Relaxed structures: LaPtAuZn2

Superlattices of LaPtAuZn2 and LaPtCuZn2 were built with (100) interfaces. Each has n planes of Au and then n of Cu, and n was varied. Indices refer to the conventional cell of the ordered crystal (P4/nmm). Each stands free: its atoms and lattice relaxed, so the two kinds of layer share one in-plane lattice. The two pure crystals are given unstrained, in the same structure.

LaPtAuZn2 (P4/nmm), relaxed in PBEsol (VASP):
{"group": "P4/nmm", "origin": 2, "cell": {"a": 4.165, "c": 11.194}, "sites": [["Au", "2a", 0.25, 0.75, 0], ["La", "2c", 0.25, 0.25, 0.7369], ["Pt", "2c", 0.25, 0.25, 0.3622], ["Zn", "2b", 0.25, 0.75, 0.5], ["Zn", "2c", 0.25, 0.25, 0.1381]]}

La2Pt2CuAuZn4 (P-4m2), 1 + 1 superlattice, relaxed in PBEsol (VASP):
{"group": "P-4m2", "cell": {"a": 4.086, "c": 11.309}, "sites": [["Au", "1b", 0.5, 0.5, 0], ["Cu", "1a", 0, 0, 0], ["La", "2g", 0, 0.5, 0.259], ["Pt", "2g", 0, 0.5, 0.642], ["Zn", "1c", 0.5, 0.5, 0.5], ["Zn", "1d", 0, 0, 0.5], ["Zn", "2g", 0, 0.5, 0.8676]]}

La2Pt2CuAuZn4 (P21/m), 2 + 2 superlattice, relaxed in PBEsol (VASP):
{"group": "P2_1/m", "cell": {"a": 8.244, "b": 4.08, "c": 11.218, "beta": 90.53}, "sites": [["Au", "2e", 0.137, 0.75, 0.9938], ["Cu", "2e", 0.3732, 0.25, 0.9969], ["La", "2e", 0.1293, 0.25, 0.7456], ["La", "2e", 0.3731, 0.75, 0.2614], ["Pt", "2e", 0.121, 0.25, 0.357], ["Pt", "2e", 0.375, 0.75, 0.6409], ["Zn", "2e", 0.1235, 0.75, 0.4999], ["Zn", "2e", 0.1315, 0.25, 0.1316], ["Zn", "2e", 0.3732, 0.25, 0.4989], ["Zn", "2e", 0.3937, 0.75, 0.8697]]}

LaPtCuZn2 (P4/nmm), relaxed in PBEsol (VASP):
{"group": "P4/nmm", "origin": 2, "cell": {"a": 4.113, "c": 10.841}, "sites": [["Cu", "2a", 0.25, 0.75, 0], ["La", "2c", 0.25, 0.25, 0.7506], ["Pt", "2c", 0.25, 0.25, 0.3539], ["Zn", "2b", 0.25, 0.75, 0.5], ["Zn", "2c", 0.25, 0.25, 0.1187]]}
